Relaxed structures: PtCoSi2

Superlattices of PtCoSi2 and IrCoSi2 were built with (001) interfaces. Each has n planes of Pt and then n of Ir, and n was varied. Indices refer to the conventional cell of the ordered crystal (Pmc21). Each stands free: its atoms and lattice relaxed, so the two kinds of layer share one in-plane lattice. The two pure crystals are given unstrained, in the same structure.

IrPtCo2Si4 (Pm), 1 + 1 superlattice, relaxed in PBE (VASP):
{"group": "Pm", "cell": {"a": 5.368, "b": 3.268, "c": 6.055, "beta": 90.23}, "sites": [["Co", "1b", 0.0032, 0.5, 0.4569], ["Co", "1b", 0.5042, 0.5, 0.5447], ["Ir", "1a", 0.4996, 0, 0.9408], ["Pt", "1a", 0.9996, 0, 0.0598], ["Si", "1a", 0.3207, 0, 0.34], ["Si", "1a", 0.8127, 0, 0.658], ["Si", "1b", 0.1858, 0.5, 0.7995], ["Si", "1b", 0.6741, 0.5, 0.2003]]}

IrPtCo2Si4 (Pm), 2 + 2 superlattice, relaxed in PBE (VASP):
{"group": "Pm", "cell": {"a": 6.063, "b": 3.26, "c": 10.741, "beta": 90.04}, "sites": [["Co", "1b", 0.4552, 0.5, 0.2489], ["Co", "1b", 0.4569, 0.5, 0.7477], ["Co", "1b", 0.5427, 0.5, 0.4972], ["Co", "1b", 0.5455, 0.5, 0.999], ["Ir", "1a", 0.0576, 0, 0.2489], ["Ir", "1a", 0.9404, 0, 0.5015], ["Pt", "1a", 0.062, 0, 0.7508], ["Pt", "1a", 0.9407, 0, 0.9985], ["Si", "1a", 0.3377, 0, 0.5875], ["Si", "1a", 0.3445, 0, 0.0958], ["Si", "1a", 0.6544, 0, 0.8425], ["Si", "1a", 0.6634, 0, 0.3413], ["Si", "1b", 0.1969, 0.5, 0.4092], ["Si", "1b", 0.2048, 0.5, 0.9108], ["Si", "1b", 0.7983, 0.5, 0.6566], ["Si", "1b", 0.7991, 0.5, 0.1637]]}
